Relaxed structures: InGaAl2Sb4

Films of InGaAl2Sb4 with (010) faces were cut to different thicknesses. Each has the bulk's composition, and bare surfaces. Indices refer to the conventional cell of the ordered crystal (Cm). On the hexagonal axes of the simpler crystal in which Ga and In aren't told apart, (010) is of the type {11-20}. The in-plane lattice was held at the bulk's, and all atoms relaxed.

InGaAl2Sb4 (Cm), relaxed in PBEsol (VASP):
{"group": "Cm", "cell": {"a": 14.609, "b": 4.414, "c": 7.648, "beta": 100.01}, "sites": [["Al", "2a", 0.0013, 0.5, 0.5048], ["Al", "2a", 0.4976, 0.5, 0.995], ["Ga", "2a", 0.2499, 0, 0.7496], ["In", "2a", 0.2508, 0.5, 0.251], ["Sb", "2a", 0.1827, 0, 0.0472], ["Sb", "2a", 0.1868, 0.5, 0.5753], ["Sb", "2a", 0.4345, 0, 0.8116], ["Sb", "2a", 0.4464, 0.5, 0.3155]]}

The (010) surface of InGaAl2Sb4 (Cm), 4.4 Å film, relaxed in PBEsol (VASP):
16
Lattice="7.6479 0.0002 0 -2.5393 14.3866 0 0 0 15.2072" pbc="T T F"
Sb 4.059 8.102 6.128
Sb 6.662 4.643 6.164
Sb 1.372 11.91 6.159
Sb 1.492 1.097 6.345
Al 6.211 7.021 7.269
In 3.614 10.63 7.277
Ga 1.068 3.503 7.368
Al 1.058 14.239 7.41
Al 2.328 7.045 7.797
Ga -0.202 10.696 7.839
In 4.884 3.437 7.931
Al 4.941 14.215 7.938
Sb 0.222 8.29 8.863
Sb 2.641 4.716 9.048
Sb 5.393 11.836 9.043
Sb 5.329 0.908 9.079

The (010) surface of InGaAl2Sb4 (Cm), 6.6 Å film, relaxed in PBEsol (VASP):
24
Lattice="7.6479 0.0002 0 -2.5393 14.3866 0 0 0 17.4143" pbc="T T F"
Sb 6.468 4.532 6.15
Sb 1.075 11.692 6.25
Sb 1.246 0.938 6.28
Sb 3.831 7.905 6.254
In 3.605 10.637 6.882
Ga 1.088 3.48 6.969
Al 6.228 7.033 7.014
Al 1.019 14.236 7.024
Al 0.313 0.2 8.707
Sb 5.334 0.935 8.707
In 5.393 3.799 8.707
Sb 2.68 4.681 8.707
Al 2.824 7.378 8.707
Sb 0.244 8.273 8.707
Ga 0.229 10.988 8.707
Sb 5.36 11.889 8.707
Ga 1.088 3.48 10.445
Al 6.228 7.033 10.401
Al 1.019 14.236 10.39
In 3.605 10.637 10.533
Sb 1.246 0.938 11.135
Sb 3.831 7.905 11.16
Sb 1.075 11.692 11.165
Sb 6.468 4.532 11.264

The (010) surface of InGaAl2Sb4 (Cm), 8.8 Å film, relaxed in PBEsol (VASP):
32
Lattice="7.6479 0.0002 0 -2.5393 14.3866 0 0 0 19.6215" pbc="T T F"
Sb 6.478 4.542 6.077
Sb 3.818 7.905 6.244
Sb 1.099 11.692 6.192
Sb 1.263 0.95 6.259
In 3.549 10.596 7.026
Ga 1.013 3.452 7.078
Al 6.155 6.97 7.113
Al 0.964 14.18 7.13
In 5.251 3.713 8.503
Ga 0.143 10.892 8.546
Al 0.205 0.141 8.584
Al 2.694 7.293 8.598
Sb 5.264 0.888 8.781
Sb 2.586 4.616 8.833
Sb 0.157 8.22 8.785
Sb 5.325 11.85 8.782
Sb 1.426 1.027 10.836
Sb 6.595 4.657 10.84
Sb 3.994 8.082 10.84
Sb 1.316 11.809 10.788
Al 3.964 0.1 11.024
Al -1.065 7.334 11.037
Ga 1.413 3.699 11.075
In 3.981 10.906 11.119
Al 2.233 6.987 12.492
Ga -0.257 10.646 12.543
Al 4.885 14.163 12.508
In 4.819 3.403 12.595
Sb 5.088 0.712 13.378
Sb 2.369 4.499 13.43
Sb -0.007 8.144 13.362
Sb 5.208 11.735 13.544

The (010) surface of InGaAl2Sb4 (Cm), 11.0 Å film, relaxed in PBEsol (VASP):
40
Lattice="7.6479 0.0002 0 -2.5393 14.3866 0 0 0 21.8287" pbc="T T F"
Sb 6.435 4.515 6.105
Sb 1.21 0.914 6.296
Sb 3.785 7.86 6.275
Sb 1.041 11.654 6.256
Ga 0.99 3.432 7.04
In 3.52 10.564 6.966
Al 6.145 6.96 7.095
Al 0.932 14.162 7.115
Al 0.177 0.127 8.643
In 5.252 3.709 8.567
Ga 0.125 10.895 8.647
Sb 5.244 0.884 8.73
Sb 2.585 4.609 8.747
Al 2.683 7.281 8.651
Sb 0.155 8.222 8.737
Sb 5.305 11.842 8.671
Al 3.898 0.077 10.914
Sb 1.358 0.989 10.914
Ga 1.385 3.654 10.914
Sb 6.561 4.616 10.914
Al -1.119 7.295 10.914
Sb 3.936 8.033 10.914
In 3.916 10.86 10.914
Sb 1.249 11.774 10.914
Sb 5.244 0.884 13.098
Sb 2.585 4.609 13.082
Sb 0.155 8.222 13.091
Al 0.177 0.127 13.186
Al 2.683 7.281 13.178
Ga 0.125 10.895 13.182
Sb 5.305 11.842 13.158
In 5.252 3.709 13.261
Al 6.145 6.96 14.734
Al 0.932 14.162 14.714
Ga 0.99 3.432 14.789
In 3.52 10.564 14.863
Sb 1.21 0.914 15.532
Sb 3.785 7.86 15.554
Sb 1.041 11.654 15.572
Sb 6.435 4.515 15.724
